Relaxed structures: Pd8AuZn2

In Pd8AuZn2, one Zn atom in 6 was replaced by Al, Ni or Cd. All runs used one cell of 33 atoms, in which the atoms and the lattice relaxed.

Pd8AuZn2 (Immm), relaxed in PBEsol:
{"group": "Immm", "cell": {"a": 4.044, "b": 6.833, "c": 11.889}, "sites": [["Au", "2b", 0, 0.5, 0.5], ["Pd", "4g", 0, 0.3039, 0], ["Pd", "4i", 0, 0, 0.1531], ["Pd", "8l", 0, 0.2178, 0.3414], ["Zn", "4j", 0, 0.5, 0.1942]]}

Pd8AuZn2 (Immm), relaxed in r2SCAN:
{"group": "Immm", "cell": {"a": 4.064, "b": 6.901, "c": 11.99}, "sites": [["Au", "2b", 0, 0.5, 0.5], ["Pd", "4g", 0, 0.3049, 0], ["Pd", "4i", 0, 0, 0.1532], ["Pd", "8l", 0, 0.218, 0.3407], ["Zn", "4j", 0, 0.5, 0.1939]]}

Pd8AuZn2 (Immm), relaxed in HSE06:
{"group": "Immm", "cell": {"a": 4.076, "b": 6.916, "c": 12.039}, "sites": [["Au", "2b", 0, 0.5, 0.5], ["Pd", "4g", 0, 0.3043, 0], ["Pd", "4i", 0, 0, 0.153], ["Pd", "8l", 0, 0.2186, 0.3407], ["Zn", "4j", 0, 0.5, 0.1942]]}

Al substituting for Zn in Pd8AuZn2 (Immm), 1 in 6, relaxed in PBEsol:
{"group": "Imm2", "cell": {"a": 6.833, "b": 12.126, "c": 11.895}, "sites": [["Al", "2b", 0, 0.5, 0.6943], ["Au", "2b", 0, 0.5, 0.0009], ["Au", "4d", 0, 0.1666, 0.0003], ["Pd", "2a", 0, 0, 0.1532], ["Pd", "2a", 0, 0, 0.8474], ["Pd", "4c", 0.1953, 0.5, 0.5], ["Pd", "4c", 0.2174, 0, 0.6591], ["Pd", "4c", 0.2211, 0, 0.3399], ["Pd", "4d", 0, 0.3328, 0.1533], ["Pd", "4d", 0, 0.3334, 0.8473], ["Pd", "8e", 0.1961, 0.1666, 0.5], ["Pd", "8e", 0.2156, 0.3349, 0.6583], ["Pd", "8e", 0.2177, 0.3331, 0.3414], ["Zn", "2b", 0, 0.5, 0.3055], ["Zn", "4d", 0, 0.1663, 0.3058], ["Zn", "4d", 0, 0.1668, 0.6942]]}

Al substituting for Zn in Pd8AuZn2 (Immm), 1 in 6, relaxed in r2SCAN:
{"group": "Imm2", "cell": {"a": 6.888, "b": 12.193, "c": 12.006}, "sites": [["Al", "2b", 0, 0.5, 0.306], ["Au", "2b", 0, 0.5, 0.9989], ["Au", "4d", 0, 0.1667, 0.9997], ["Pd", "2a", 0, 0, 0.1526], ["Pd", "2a", 0, 0, 0.8466], ["Pd", "4c", 0.1943, 0.5, 0.4998], ["Pd", "4c", 0.2176, 0, 0.3401], ["Pd", "4c", 0.2221, 0, 0.6612], ["Pd", "4d", 0, 0.3327, 0.8465], ["Pd", "4d", 0, 0.3335, 0.1529], ["Pd", "8e", 0.1953, 0.1664, 0.5], ["Pd", "8e", 0.2151, 0.3351, 0.3412], ["Pd", "8e", 0.2178, 0.333, 0.6592], ["Zn", "2b", 0, 0.5, 0.6941], ["Zn", "4d", 0, 0.1662, 0.694], ["Zn", "4d", 0, 0.1667, 0.306]]}

Ni substituting for Zn in Pd8AuZn2 (Immm), 1 in 6, spin-polarized, relaxed in PBEsol:
{"group": "Imm2", "cell": {"a": 6.842, "b": 12.102, "c": 11.86}, "sites": [["Au", "2b", 0, 0.5, 0.9998], ["Au", "4d", 0, 0.1679, 0.9998], ["Ni", "2b", 0, 0.5, 0.6927], ["Pd", "2a", 0, 0, 0.1519], ["Pd", "2a", 0, 0, 0.8481], ["Pd", "4c", 0.1949, 0.5, 0.5014], ["Pd", "4c", 0.2187, 0, 0.6597], ["Pd", "4c", 0.2194, 0, 0.3384], ["Pd", "4d", 0, 0.3329, 0.1536], ["Pd", "4d", 0, 0.3345, 0.8456], ["Pd", "8e", 0.1961, 0.1657, 0.5001], ["Pd", "8e", 0.2164, 0.3344, 0.6588], ["Pd", "8e", 0.218, 0.3332, 0.3418], ["Zn", "2b", 0, 0.5, 0.3073], ["Zn", "4d", 0, 0.1665, 0.6943], ["Zn", "4d", 0, 0.1668, 0.3059]]}

Ni substituting for Zn in Pd8AuZn2 (Immm), 1 in 6, spin-polarized, relaxed in r2SCAN (doubtful):
{"group": "Imm2", "cell": {"a": 6.898, "b": 12.178, "c": 11.973}, "sites": [["Au", "2b", 0, 0.5, 0], ["Au", "4d", 0, 0.1673, 0.0002], ["Ni", "2b", 0, 0.5, 0.689], ["Pd", "2a", 0, 0, 0.1527], ["Pd", "2a", 0, 0, 0.8479], ["Pd", "4c", 0.1945, 0.5, 0.501], ["Pd", "4c", 0.2185, 0, 0.6602], ["Pd", "4c", 0.2227, 0, 0.3372], ["Pd", "4d", 0, 0.3328, 0.1537], ["Pd", "4d", 0, 0.3333, 0.8464], ["Pd", "8e", 0.1951, 0.1656, 0.5], ["Pd", "8e", 0.2164, 0.3342, 0.6596], ["Pd", "8e", 0.2174, 0.3331, 0.3415], ["Zn", "2b", 0, 0.5, 0.3069], ["Zn", "4d", 0, 0.1661, 0.3065], ["Zn", "4d", 0, 0.1664, 0.6943]]}

Cd substituting for Zn in Pd8AuZn2 (Immm), 1 in 6, relaxed in PBEsol:
{"group": "Imm2", "cell": {"a": 6.849, "b": 12.24, "c": 11.909}, "sites": [["Au", "2b", 0, 0.5, 0.9978], ["Au", "4d", 0, 0.165, 0.9991], ["Cd", "2b", 0, 0.5, 0.6947], ["Pd", "2a", 0, 0, 0.1549], ["Pd", "2a", 0, 0, 0.8441], ["Pd", "4c", 0.2004, 0.5, 0.497], ["Pd", "4c", 0.2075, 0, 0.3485], ["Pd", "4c", 0.2162, 0, 0.6554], ["Pd", "4d", 0, 0.3307, 0.8482], ["Pd", "4d", 0, 0.336, 0.1515], ["Pd", "8e", 0.1964, 0.1689, 0.5001], ["Pd", "8e", 0.2176, 0.3345, 0.3402], ["Pd", "8e", 0.2264, 0.3281, 0.6602], ["Zn", "2b", 0, 0.5, 0.3037], ["Zn", "4d", 0, 0.1661, 0.6936], ["Zn", "4d", 0, 0.1683, 0.308]]}

Cd substituting for Zn in Pd8AuZn2 (Immm), 1 in 6, relaxed in r2SCAN:
{"group": "Imm2", "cell": {"a": 6.917, "b": 12.308, "c": 12.011}, "sites": [["Au", "2b", 0, 0.5, 0.9976], ["Au", "4d", 0, 0.1648, 0.9992], ["Cd", "2b", 0, 0.5, 0.6942], ["Pd", "2a", 0, 0, 0.1551], ["Pd", "2a", 0, 0, 0.8437], ["Pd", "4c", 0.1995, 0.5, 0.4967], ["Pd", "4c", 0.2074, 0, 0.348], ["Pd", "4c", 0.2161, 0, 0.6558], ["Pd", "4d", 0, 0.3305, 0.8481], ["Pd", "4d", 0, 0.3364, 0.1516], ["Pd", "8e", 0.1955, 0.1692, 0.5002], ["Pd", "8e", 0.2178, 0.3346, 0.3394], ["Pd", "8e", 0.2274, 0.3279, 0.6612], ["Zn", "2b", 0, 0.5, 0.3037], ["Zn", "4d", 0, 0.1662, 0.6933], ["Zn", "4d", 0, 0.1684, 0.3087]]}

Cd substituting for Zn in Pd8AuZn2 (Immm), 1 in 6, relaxed in HSE06:
{"group": "Imm2", "cell": {"a": 6.927, "b": 12.348, "c": 12.065}, "sites": [["Au", "2b", 0, 0.5, 0.0022], ["Au", "4d", 0, 0.1648, 0.0009], ["Cd", "2b", 0, 0.5, 0.3051], ["Pd", "2a", 0, 0, 0.156], ["Pd", "2a", 0, 0, 0.845], ["Pd", "4c", 0.1997, 0.5, 0.5031], ["Pd", "4c", 0.2082, 0, 0.6519], ["Pd", "4c", 0.2163, 0, 0.3444], ["Pd", "4d", 0, 0.3307, 0.1517], ["Pd", "4d", 0, 0.3361, 0.8487], ["Pd", "8e", 0.1961, 0.1696, 0.4998], ["Pd", "8e", 0.2184, 0.3347, 0.6608], ["Pd", "8e", 0.2277, 0.3283, 0.3387], ["Zn", "2b", 0, 0.5, 0.6971], ["Zn", "4d", 0, 0.1663, 0.3065], ["Zn", "4d", 0, 0.1683, 0.6915]]}
